Relaxed structures: La5Co2Ge

One point defect at a time was put into La5Co2Ge: Ge-on-Co antisite; Ge vacancy; La vacancy (14-fold site). The perfect cell has 32 atoms. Its lattice was held, and the atoms relaxed.

La5Co2Ge (Fmmm), relaxed in r2SCAN:
{"group": "Fmmm", "cell": {"a": 11.121, "b": 11.121, "c": 13.436}, "sites": [["Co", "8g", 0.1338, 0, 0.5], ["Co", "8h", 0, 0.1343, 0], ["Ge", "8f", 0.25, 0.25, 0.25], ["La", "8e", 0.25, 0.25, 0], ["La", "16m", 0, 0.1623, 0.363], ["La", "16n", 0.1622, 0, 0.1367]]}

La5Co2Ge (Fmmm), relaxed in PBEsol:
{"group": "Fmmm", "cell": {"a": 10.907, "b": 10.907, "c": 13.229}, "sites": [["Co", "8g", 0.1307, 0, 0.5], ["Co", "8h", 0, 0.1308, 0], ["Ge", "8f", 0.25, 0.25, 0.25], ["La", "8e", 0.25, 0.25, 0], ["La", "16m", 0, 0.1631, 0.3617], ["La", "16n", 0.163, 0, 0.1381]]}

La5Co2Ge (Fmmm), relaxed in r2SCAN+rVV10:
{"group": "Fmmm", "cell": {"a": 11.058, "b": 11.058, "c": 13.315}, "sites": [["Co", "8g", 0.1333, 0, 0.5], ["Co", "8h", 0, 0.1329, 0], ["Ge", "8f", 0.25, 0.25, 0.25], ["La", "8e", 0.25, 0.25, 0], ["La", "16m", 0, 0.1621, 0.3625], ["La", "16n", 0.1622, 0, 0.1378]]}

A neutral Ge-on-Co antisite in La5Co2Ge (Fmmm), 32-atom cell, relaxed in r2SCAN:
{"group": "Cmm2", "cell": {"a": 11.121, "b": 13.436, "c": 11.121}, "sites": [["Co", "2a", 0, 0, 0.093], ["Co", "2a", 0, 0, 0.3218], ["Co", "2b", 0, 0.5, 0.6535], ["Co", "4d", 0.1249, 0, 0.7288], ["Co", "4d", 0.131, 0.5, 0.2732], ["Ge", "2b", 0, 0.5, 0.8874], ["Ge", "4c", 0.25, 0.25, 0.0011], ["Ge", "4c", 0.25, 0.25, 0.4992], ["La", "4d", 0.2242, 0, 0.0237], ["La", "4d", 0.2388, 0.5, 0.4662], ["La", "4e", 0, 0.1312, 0.583], ["La", "4e", 0, 0.1463, 0.9001], ["La", "4e", 0, 0.3571, 0.4426], ["La", "4e", 0, 0.3663, 0.1111], ["La", "8f", 0.1558, 0.1468, 0.2517], ["La", "8f", 0.1781, 0.3668, 0.7448]]}

A neutral Ge-on-Co antisite in La5Co2Ge (Fmmm), 32-atom cell, relaxed in PBEsol:
{"group": "Cmm2", "cell": {"a": 10.907, "b": 13.229, "c": 10.907}, "sites": [["Co", "2a", 0, 0, 0.1081], ["Co", "2a", 0, 0, 0.3557], ["Co", "2b", 0, 0.5, 0.6475], ["Co", "4d", 0.125, 0, 0.74], ["Co", "4d", 0.1277, 0.5, 0.2634], ["Ge", "2b", 0, 0.5, 0.8835], ["Ge", "4c", 0.25, 0.25, 0.4967], ["Ge", "4c", 0.25, 0.25, 0.9995], ["La", "4d", 0.2297, 0, 0.0136], ["La", "4d", 0.2419, 0.5, 0.4769], ["La", "4e", 0, 0.1344, 0.5796], ["La", "4e", 0, 0.147, 0.9028], ["La", "4e", 0, 0.3587, 0.4333], ["La", "4e", 0, 0.3632, 0.1077], ["La", "8f", 0.1592, 0.1436, 0.2503], ["La", "8f", 0.1772, 0.3634, 0.7442]]}

A neutral Ge-on-Co antisite in La5Co2Ge (Fmmm), 32-atom cell, relaxed in r2SCAN+rVV10:
{"group": "Cmm2", "cell": {"a": 11.058, "b": 13.315, "c": 11.058}, "sites": [["Co", "2a", 0, 0, 0.0947], ["Co", "2a", 0, 0, 0.3268], ["Co", "2b", 0, 0.5, 0.652], ["Co", "4d", 0.125, 0, 0.7303], ["Co", "4d", 0.1303, 0.5, 0.2715], ["Ge", "2b", 0, 0.5, 0.887], ["Ge", "4c", 0.25, 0.25, 0.0007], ["Ge", "4c", 0.25, 0.25, 0.499], ["La", "4d", 0.2248, 0, 0.0234], ["La", "4d", 0.2392, 0.5, 0.4672], ["La", "4e", 0, 0.132, 0.5824], ["La", "4e", 0, 0.1472, 0.8999], ["La", "4e", 0, 0.3572, 0.4419], ["La", "4e", 0, 0.3652, 0.1107], ["La", "8f", 0.1559, 0.147, 0.2516], ["La", "8f", 0.1782, 0.366, 0.7449]]}

A neutral Ge vacancy in La5Co2Ge (Fmmm), 32-atom cell, relaxed in r2SCAN:
{"group": "C222", "cell": {"a": 11.121, "b": 13.436, "c": 11.121}, "sites": [["Co", "4k", 0.25, 0.25, 0.1121], ["Co", "4k", 0.25, 0.25, 0.3817], ["Co", "8l", 0.1153, 0.2508, 0.7533], ["Ge", "2b", 0, 0.5, 0], ["Ge", "2c", 0, 0.5, 0.5], ["Ge", "2d", 0, 0, 0.5], ["La", "4g", 0, 0.2646, 0], ["La", "4h", 0, 0.2586, 0.5], ["La", "8l", 0.082, 0.1187, 0.2542], ["La", "8l", 0.0963, 0.3897, 0.2505], ["La", "8l", 0.2473, 0.1133, 0.5884], ["La", "8l", 0.2499, 0.1152, 0.9101]]}

A neutral Ge vacancy in La5Co2Ge (Fmmm), 32-atom cell, relaxed in PBEsol:
{"group": "C222", "cell": {"a": 10.907, "b": 13.229, "c": 10.907}, "sites": [["Co", "4k", 0.25, 0.25, 0.1149], ["Co", "4k", 0.25, 0.25, 0.3768], ["Co", "8l", 0.119, 0.2509, 0.7517], ["Ge", "2b", 0, 0.5, 0], ["Ge", "2c", 0, 0.5, 0.5], ["Ge", "2d", 0, 0, 0.5], ["La", "4g", 0, 0.2647, 0], ["La", "4h", 0, 0.2554, 0.5], ["La", "8l", 0.0855, 0.1157, 0.2521], ["La", "8l", 0.0913, 0.3901, 0.2505], ["La", "8l", 0.2481, 0.1118, 0.5859], ["La", "8l", 0.2483, 0.1137, 0.9093]]}

A neutral Ge vacancy in La5Co2Ge (Fmmm), 32-atom cell, relaxed in r2SCAN+rVV10:
{"group": "C222", "cell": {"a": 11.058, "b": 13.315, "c": 11.058}, "sites": [["Co", "4k", 0.25, 0.25, 0.1134], ["Co", "4k", 0.25, 0.25, 0.3807], ["Co", "8l", 0.1164, 0.2507, 0.7534], ["Ge", "2b", 0, 0.5, 0], ["Ge", "2c", 0, 0.5, 0.5], ["Ge", "2d", 0, 0, 0.5], ["La", "4g", 0, 0.2627, 0], ["La", "4h", 0, 0.2559, 0.5], ["La", "8l", 0.0841, 0.1169, 0.2533], ["La", "8l", 0.0944, 0.3899, 0.2506], ["La", "8l", 0.2482, 0.1124, 0.5885], ["La", "8l", 0.2498, 0.1141, 0.91]]}

A neutral La vacancy (14-fold site) in La5Co2Ge (Fmmm), 32-atom cell, relaxed in r2SCAN:
{"group": "C2/m", "cell": {"a": 11.121, "b": 13.436, "c": 11.121, "beta": 90.0}, "sites": [["Co", "4i", 0.0903, 0.5, 0.2557], ["Co", "4i", 0.1976, 0, 0.7545], ["Co", "4i", 0.2198, 0, 0.3905], ["Co", "4i", 0.2443, 0, 0.1391], ["Ge", "4g", 0, 0.2644, 0], ["Ge", "4h", 0, 0.2495, 0.5], ["La", "2b", 0, 0.5, 0], ["La", "2c", 0, 0, 0.5], ["La", "2d", 0, 0.5, 0.5], ["La", "8j", 0.0815, 0.1323, 0.2365], ["La", "8j", 0.0896, 0.3633, 0.7482], ["La", "8j", 0.2238, 0.1301, 0.9288], ["La", "8j", 0.2484, 0.1425, 0.5861]]}

A neutral La vacancy (14-fold site) in La5Co2Ge (Fmmm), 32-atom cell, relaxed in PBEsol:
{"group": "C2/m", "cell": {"a": 10.907, "b": 13.229, "c": 10.907, "beta": 90.0}, "sites": [["Co", "4i", 0.1108, 0.5, 0.2504], ["Co", "4i", 0.1445, 0, 0.7437], ["Co", "4i", 0.243, 0.5, 0.8655], ["Co", "4i", 0.2442, 0, 0.3855], ["Ge", "4g", 0, 0.2603, 0], ["Ge", "4h", 0, 0.247, 0.5], ["La", "2b", 0, 0.5, 0], ["La", "2c", 0, 0, 0.5], ["La", "2d", 0, 0.5, 0.5], ["La", "8j", 0.0812, 0.132, 0.2344], ["La", "8j", 0.0852, 0.3608, 0.7478], ["La", "8j", 0.2302, 0.1314, 0.9234], ["La", "8j", 0.2496, 0.1405, 0.5876]]}

A neutral La vacancy (14-fold site) in La5Co2Ge (Fmmm), 32-atom cell, relaxed in r2SCAN+rVV10:
{"group": "C2/m", "cell": {"a": 11.058, "b": 13.315, "c": 11.058, "beta": 90.0}, "sites": [["Co", "4i", 0.0933, 0.5, 0.2555], ["Co", "4i", 0.1914, 0, 0.753], ["Co", "4i", 0.2239, 0, 0.3892], ["Co", "4i", 0.2464, 0, 0.1374], ["Ge", "4g", 0, 0.2636, 0], ["Ge", "4h", 0, 0.2488, 0.5], ["La", "2b", 0, 0.5, 0], ["La", "2c", 0, 0, 0.5], ["La", "2d", 0, 0.5, 0.5], ["La", "8j", 0.0812, 0.1327, 0.2359], ["La", "8j", 0.0894, 0.3625, 0.7479], ["La", "8j", 0.2246, 0.1306, 0.9278], ["La", "8j", 0.249, 0.1431, 0.5863]]}
